Computed properties of Ba6CaAu (I4/mmm)

Ba6CaAu was built from Ba6MgAg (I4/mmm) by replacing Ag by Au, then replacing Mg by Ca.

Method
r2SCAN: meta-GGA DFT, gave the structure
HSE06: hybrid DFT, relaxed for itself
PBEsol: plane-wave DFT, relaxed for itself

Computing times, on virtual CPUs of a shared AMD EPYC server
Method | k-points | One run
r2SCAN | 6×6×6 | 65 s on 1 CPU
PBEsol | 6×6×6 | 76 s on 1 CPU
r2SCAN+rVV10 | 6×6×6 | 33 s on 2 CPUs
HSE06 | 5×5×5 | 56 s on 8 CPUs
One run is the wall time to compute the 8-atom cell from scratch, at fixed geometry with those k-points, plus any analysis of its bands, orbitals and charges, which differs between methods.

A machine-learned potential finds that this structure, once disturbed, distorts and gains at least 97 meV per atom. HSE06 tends to make a metal's bands too wide and its moments too large, so a GGA is often nearer to measurement. The density of states is a broadened average over interpolated bands, and can be 20% or more from the value at the Fermi level itself.

Properties
Formation energy (eV/atom): r2SCAN gives −0.050, HSE06 gives −0.039, PBEsol gives −0.053
Volume per atom (Å³): r2SCAN gives 52.02, HSE06 gives 54.26, PBEsol gives 47.03
Density of states at E_F (states/eV per atom): r2SCAN gives 1.28, HSE06 gives 1.18, PBEsol gives 1.33
Highest phonon at Γ (cm⁻¹): PBEsol gives 151

It has no band gap in r2SCAN, and the states at the Fermi level are mainly Ba d and Ba s. It has none in HSE06 either.

Stability
At 0 K, PBEsol finds a vibration that is very soft or unstable.

Structure
The crystal is tetragonal (I4/mmm). Its primitive cell in fractional coordinates:
a, b, c = 6.089, 6.089, 12.022 Å; α, β, γ = 104.67°, 75.33°, 90°
Ca 0 0 0
Au 0.5 0.5 0
Ba 0.2415 0.7585 0.517
Ba 0.7585 0.2415 0.483
Ba 0.5933 0.9067 0.8135
Ba 0.4067 0.0933 0.1865
Ba 0.0933 0.4067 0.8135
Ba 0.9067 0.5933 0.1865